Relaxed structures: SiGe

In SiGe, a fraction x of the Ge atoms was replaced by Sn. Every composition used one cell of 8 atoms with 4 of these sites, and the atoms and the lattice relaxed.

SiGe (C2/c), relaxed in HSE06 (our DFT code):
{"group": "C2/c", "cell": {"a": 7.853, "b": 7.854, "c": 6.798, "beta": 125.22}, "sites": [["Ge", "8f", 0.0665, 0.3712, 0.125], ["Si", "8f", 0.0589, 0.1212, 0.625]]}

SiGe (C2/c), relaxed in LDA (VASP):
{"group": "C2/c", "cell": {"a": 7.791, "b": 7.791, "c": 6.745, "beta": 125.23}, "sites": [["Ge", "8f", 0.0662, 0.1285, 0.125], ["Si", "8f", 0.0592, 0.3784, 0.625]]}

SiGe (C2/c), relaxed in r2SCAN+rVV10 (our DFT code):
{"group": "C2/c", "cell": {"a": 7.829, "b": 7.828, "c": 6.777, "beta": 125.23}, "sites": [["Ge", "8f", 0.0663, 0.1286, 0.125], ["Si", "8f", 0.0591, 0.3786, 0.625]]}

SiGe (C2/c), relaxed in MS-PBEl (VASP):
{"group": "C2/c", "cell": {"a": 7.868, "b": 7.869, "c": 6.806, "beta": 125.28}, "sites": [["Ge", "8f", 0.1921, 0.1195, 0.8769], ["Si", "8f", 0.1836, 0.3705, 0.3735]]}

SiGe (C2/c), relaxed in HSEsol (our DFT code):
{"group": "C2/c", "cell": {"a": 7.803, "b": 7.802, "c": 6.754, "beta": 125.23}, "sites": [["Ge", "8f", 0.0662, 0.1285, 0.125], ["Si", "8f", 0.0592, 0.3785, 0.625]]}

Si4SnGe3 (P1), relaxed in HSE06 (our DFT code):
8
Lattice="4.0054 -4.0058 -0.0089 4.0054 4.0058 -0.0022 -4.0132 0.0047 5.6549" pbc="T T T"
Ge 5.971 0.872 0.746
Si 2.033 1.131 0.756
Ge 0.029 0.978 2.119
Si 3.978 1.034 2.114
Si 0.123 -1.032 3.478
Ge 3.869 -0.966 3.478
Sn -1.98 -0.969 4.945
Si 1.967 -1.028 4.94

Si4SnGe3 (P1), relaxed in PBEsol (our DFT code):
8
Lattice="3.9986 -3.9979 -0.0088 3.9987 3.998 -0.0022 -4.0065 0.0046 5.6442" pbc="T T T"
Ge 5.961 0.867 0.746
Si 2.029 1.132 0.757
Ge 0.029 0.976 2.115
Si 3.972 1.032 2.11
Si 0.126 -1.03 3.469
Ge 3.859 -0.964 3.47
Sn -1.977 -0.968 4.936
Si 1.963 -1.026 4.93

Si4SnGe3 (P1), relaxed in r2SCAN (our DFT code):
8
Lattice="4.0053 -4.0049 -0.0085 4.0054 4.005 -0.0019 -4.0127 0.0046 5.6538" pbc="T T T"
Ge 5.972 0.87 0.747
Si 2.031 1.133 0.758
Ge 0.028 0.979 2.119
Si 3.979 1.032 2.114
Si 0.126 -1.031 3.476
Ge 3.868 -0.967 3.477
Sn -1.981 -0.97 4.944
Si 1.968 -1.026 4.939

Si4SnGe3 (P1), relaxed in HSEsol (our DFT code):
8
Lattice="3.9783 -3.9782 -0.0083 3.9784 3.9783 -0.002 -3.9856 0.0043 5.617" pbc="T T T"
Ge 5.934 0.867 0.742
Si 2.016 1.122 0.752
Ge 0.026 0.973 2.105
Si 3.954 1.024 2.1
Si 0.122 -1.022 3.454
Ge 3.844 -0.962 3.454
Sn -1.968 -0.965 4.912
Si 1.956 -1.019 4.907

Si2SnGe (Cc), relaxed in HSE06 (our DFT code):
{"group": "Cc", "cell": {"a": 8.173, "b": 8.174, "c": 7.027, "beta": 125.32}, "sites": [["Ge", "4a", 0.0795, 0.3584, 0.125], ["Si", "4a", 0.0461, 0.1082, 0.625], ["Si", "4a", 0.4405, 0.3788, 0.375], ["Sn", "4a", 0.4339, 0.1279, 0.875]]}

Si2SnGe (Cc), relaxed in PBEsol (our DFT code):
{"group": "Cc", "cell": {"a": 8.159, "b": 8.157, "c": 7.014, "beta": 125.32}, "sites": [["Ge", "4a", 0.4201, 0.358, 0.875], ["Si", "4a", 0.0595, 0.3788, 0.625], ["Si", "4a", 0.4543, 0.1079, 0.3749], ["Sn", "4a", 0.0661, 0.1278, 0.125]]}

Si2SnGe (Cc), relaxed in r2SCAN (our DFT code):
{"group": "Cc", "cell": {"a": 8.178, "b": 8.177, "c": 7.03, "beta": 125.34}, "sites": [["Ge", "4a", 0.4202, 0.3581, 0.875], ["Si", "4a", 0.0597, 0.3786, 0.625], ["Si", "4a", 0.4542, 0.1079, 0.375], ["Sn", "4a", 0.0659, 0.1277, 0.125]]}

Si2SnGe (Cc), relaxed in LDA (VASP):
{"group": "Cc", "cell": {"a": 8.105, "b": 8.103, "c": 6.972, "beta": 125.32}, "sites": [["Ge", "4a", 0.4205, 0.3583, 0.875], ["Si", "4a", 0.0599, 0.3784, 0.625], ["Si", "4a", 0.4539, 0.1083, 0.375], ["Sn", "4a", 0.0657, 0.1275, 0.125]]}

Si2SnGe (Cc), relaxed in r2SCAN+rVV10 (our DFT code):
{"group": "Cc", "cell": {"a": 8.155, "b": 8.154, "c": 7.01, "beta": 125.34}, "sites": [["Ge", "4a", 0.4202, 0.3581, 0.875], ["Si", "4a", 0.0597, 0.3785, 0.625], ["Si", "4a", 0.4542, 0.1079, 0.375], ["Sn", "4a", 0.0658, 0.1276, 0.125]]}

Si2SnGe (Cc), relaxed in MS-PBEl (VASP):
{"group": "Cc", "cell": {"a": 8.188, "b": 8.185, "c": 7.048, "beta": 125.23}, "sites": [["Ge", "4a", 0.4208, 0.3584, 0.8748], ["Si", "4a", 0.0597, 0.3783, 0.6257], ["Si", "4a", 0.4539, 0.1072, 0.3751], ["Sn", "4a", 0.0656, 0.128, 0.1244]]}

Si2SnGe (Cc), relaxed in HSEsol (our DFT code):
{"group": "Cc", "cell": {"a": 8.116, "b": 8.115, "c": 6.98, "beta": 125.32}, "sites": [["Ge", "4a", 0.4207, 0.3585, 0.875], ["Si", "4a", 0.0598, 0.3785, 0.625], ["Si", "4a", 0.4537, 0.1085, 0.375], ["Sn", "4a", 0.0658, 0.1276, 0.125]]}

Si4Sn3Ge (P1), relaxed in HSE06 (our DFT code):
8
Lattice="4.1642 -4.1641 -0.0086 4.1661 4.166 -0.033 -4.1946 -0.0182 5.8512" pbc="T T T"
Sn 6.117 1.02 0.654
Si 2.201 1.079 0.659
Sn 0.131 0.898 2.183
Si 4.021 1.173 2.163
Si 0.002 -1.18 3.703
Sn 4.107 -0.929 3.667
Si 1.931 -1.195 5.095
Ge -1.969 -0.932 5.114

Si4Sn3Ge (P1), relaxed in PBEsol (our DFT code):
8
Lattice="4.157 -4.1553 -0.0087 4.159 4.1573 -0.0338 -4.1881 -0.0187 5.8398" pbc="T T T"
Sn 6.105 1.019 0.651
Si 2.201 1.077 0.655
Sn 0.135 0.892 2.179
Si 4.011 1.174 2.157
Si 0.001 -1.18 3.698
Sn 4.098 -0.925 3.66
Si 1.925 -1.195 5.084
Ge -1.964 -0.928 5.104

Si4Sn3Ge (P1), relaxed in r2SCAN (our DFT code):
8
Lattice="4.1692 -4.168 -0.0083 4.1714 4.1702 -0.0328 -4.1995 -0.0184 5.8561" pbc="T T T"
Sn 6.125 1.023 0.655
Si 2.206 1.079 0.658
Sn 0.133 0.898 2.185
Si 4.024 1.177 2.165
Si 0.001 -1.182 3.708
Sn 4.113 -0.929 3.671
Si 1.932 -1.198 5.1
Ge -1.969 -0.931 5.118

Si4Sn3Ge (P1), relaxed in HSEsol (our DFT code):
8
Lattice="4.1337 -4.1331 -0.0081 4.1357 4.1352 -0.0321 -4.1632 -0.018 5.811" pbc="T T T"
Sn 6.074 1.016 0.65
Si 2.184 1.068 0.654
Si 3.994 1.162 2.149
Sn 0.129 0.893 2.168
Sn 4.08 -0.923 3.644
Si 0 -1.169 3.678
Si 1.92 -1.184 5.061
Ge -1.955 -0.927 5.079

SiSn (C2/c), relaxed in HSE06 (our DFT code):
{"group": "C2/c", "cell": {"a": 8.492, "b": 8.49, "c": 7.23, "beta": 125.09}, "sites": [["Si", "8f", 0.0481, 0.3914, 0.6251], ["Sn", "8f", 0.0791, 0.1395, 0.125]]}

SiSn (C2/c), relaxed in PBEsol (our DFT code):
{"group": "C2/c", "cell": {"a": 8.477, "b": 8.471, "c": 7.215, "beta": 125.08}, "sites": [["Si", "8f", 0.0479, 0.3917, 0.6251], ["Sn", "8f", 0.0795, 0.1398, 0.125]]}

SiSn (C2/c), relaxed in r2SCAN (our DFT code):
{"group": "C2/c", "cell": {"a": 8.508, "b": 8.503, "c": 7.241, "beta": 125.11}, "sites": [["Si", "8f", 0.0479, 0.3916, 0.6251], ["Sn", "8f", 0.0792, 0.1396, 0.125]]}

SiSn (C2/c), relaxed in r2SCAN+rVV10 (our DFT code):
{"group": "C2/c", "cell": {"a": 8.48, "b": 8.475, "c": 7.217, "beta": 125.11}, "sites": [["Si", "8f", 0.0479, 0.3916, 0.6251], ["Sn", "8f", 0.0792, 0.1396, 0.125]]}

SiSn (C2/c), relaxed in MS-PBEl (VASP):
{"group": "C2/c", "cell": {"a": 8.541, "b": 8.515, "c": 7.25, "beta": 125.07}, "sites": [["Si", "8f", 0.0472, 0.3915, 0.6244], ["Sn", "8f", 0.0802, 0.139, 0.1267]]}

SiSn (C2/c), relaxed in HSEsol (our DFT code):
{"group": "C2/c", "cell": {"a": 8.428, "b": 8.425, "c": 7.18, "beta": 125.08}, "sites": [["Si", "8f", 0.0483, 0.3911, 0.6251], ["Sn", "8f", 0.0789, 0.1393, 0.125]]}
